Relaxed structures: MoRe3S4Te4

In MoRe3S4Te4, every Mo atom was replaced by Ti, Nb, Ta or W. Each began in the structure of MoRe3S4Te4, and the atoms and the lattice relaxed within its symmetry.

MoRe3S4Te4 (R3m), relaxed in LDA (our DFT code):
{"group": "R3m", "cell": {"a": 7.01, "c": 17.472}, "sites": [["Mo", "3a", 0, 0, 0.9036], ["Re", "9b", 0.2032, 0.4064, 0.6992], ["S", "3a", 0, 0, 0.1297], ["S", "9b", 0.1755, 0.3509, 0.9574], ["Te", "3a", 0, 0, 0.6276], ["Te", "9b", 0.1683, 0.3367, 0.4564]]}

TiRe3S4Te4 (R3m), relaxed in LDA (our DFT code):
{"group": "R3m", "cell": {"a": 6.915, "c": 18.183}, "sites": [["Re", "9b", 0.2023, 0.4045, 0.701], ["S", "3a", 0, 0, 0.1284], ["S", "9b", 0.1745, 0.349, 0.9581], ["Te", "3a", 0, 0, 0.6288], ["Te", "9b", 0.1683, 0.3366, 0.4535], ["Ti", "3a", 0, 0, 0.905]]}

NbRe3S4Te4 (R3m), relaxed in LDA (our DFT code):
{"group": "R3m", "cell": {"a": 6.965, "c": 18.081}, "sites": [["Nb", "3a", 0, 0, 0.9049], ["Re", "9b", 0.2025, 0.4051, 0.6996], ["S", "3a", 0, 0, 0.1272], ["S", "9b", 0.1779, 0.3558, 0.9599], ["Te", "3a", 0, 0, 0.6286], ["Te", "9b", 0.168, 0.3359, 0.4536]]}

TaRe3S4Te4 (R3m), relaxed in LDA (our DFT code):
{"group": "R3m", "cell": {"a": 6.976, "c": 17.978}, "sites": [["Re", "9b", 0.0717, 0.5358, 0.6334], ["S", "3a", 0, 0, 0.872], ["S", "9b", 0.0215, 0.5107, 0.3742], ["Ta", "3a", 0, 0, 0.0956], ["Te", "3a", 0, 0, 0.3712], ["Te", "9b", 0.0023, 0.5012, 0.8795]]}

WRe3S4Te4 (R3m), relaxed in PBEsol (VASP):
{"group": "R3m", "cell": {"a": 7.079, "c": 17.548}, "sites": [["Re", "9b", 0.2031, 0.4063, 0.6995], ["S", "3a", 0, 0, 0.13], ["S", "9b", 0.1749, 0.3499, 0.957], ["Te", "3a", 0, 0, 0.6283], ["Te", "9b", 0.1683, 0.3366, 0.4562], ["W", "3a", 0, 0, 0.9036]]}

WRe3S4Te4 (R3m), relaxed in LDA (our DFT code):
{"group": "R3m", "cell": {"a": 7.023, "c": 17.422}, "sites": [["Re", "9b", 0.2031, 0.4062, 0.6995], ["S", "3a", 0, 0, 0.1301], ["S", "9b", 0.1755, 0.3509, 0.957], ["Te", "3a", 0, 0, 0.6278], ["Te", "9b", 0.168, 0.3359, 0.4564], ["W", "3a", 0, 0, 0.9035]]}
